Monoclinic W2VSe6 from first principles

W2VSe6 was built from Mo2VSe6 (Cm; itself made from MoSe2 by substitution) by replacing Mo by W.

VASP relaxed the cell in r2SCAN+D3(BJ), with PBE PAW potentials (V_sv, Se, W_sv), a 500 eV cutoff, Gaussian smearing of 0.1 eV. That geometry also served for vdW-DF2 (VASP). A copy was also relaxed with rev-vdW-DF2 (VASP).

Computing times, on virtual CPUs of a shared Intel Xeon server
Method | k-points | One run
r2SCAN+D3(BJ) (VASP) | 9×9×9 | not given
r2SCAN+D3(BJ) (GPAW) | 9×9×9 | 34 min on 8 CPUs
rev-vdW-DF2 (VASP) | 9×9×9 | not given
vdW-DF2 (VASP) | 9×9×9 | not given
PBEsol+DMFT (w2dynamics) | 12×12×12 | not given
One run is the wall time to compute the 9-atom cell from scratch, at fixed geometry with those k-points, plus any analysis of its bands, orbitals and charges, which differs between methods. DMFT's k-points and times are for primitive cells, which can have fewer atoms, and one run covers its bands and all the iterations of its loop.

vdW-DF2 is the second nonlocal van der Waals functional, made for molecules. The density of states is a broadened average over interpolated bands, and can be 20% or more from the value at the Fermi level itself.

The crystal is monoclinic (Cm). Its primitive cell in POSCAR format:
W2VSe6
1.0
0 -3.3082 0
-6.4374 1.6541 -0.071
-1.1965 1.6541 -8.5463
V Se W
1 6 2
Direct
0.4425 0.9992 0.8857
0.441 0.7466 0.1355
0.6654 0.2517 0.079
0.1068 0.7379 0.4757
0.3393 0.2623 0.4163
0.7789 0.7496 0.8082
0.0016 0.2503 0.7529
0.1129 0.9991 0.2266
0.777 0.0002 0.5537

Property | Method and value
Formation energy (eV/atom) | r2SCAN+D3(BJ) gives −0.659, rev-vdW-DF2 gives −0.594
Volume per atom (Å³) | r2SCAN+D3(BJ) gives 20.19, rev-vdW-DF2 gives 20.22
Density of states within 0.4 eV of E_F (states/eV per atom) | r2SCAN+D3(BJ) gives 0.36, rev-vdW-DF2 gives 0.41, vdW-DF2 gives 0.41

It has no band gap in r2SCAN+D3(BJ), and the states at the Fermi level are mainly V d and W d. Dynamical mean-field theory (PBEsol+DMFT in w2dynamics; U = 4.9 eV and J = 0.64 eV on V d; a static U of 3 eV on Se p) describes the paramagnet at 600 K. Such results depend on U and J, and some true Mott insulators stay metals. The paramagnet is a Fermi liquid. It has a mass enhancement of 1.3 and no large unscreened d moment.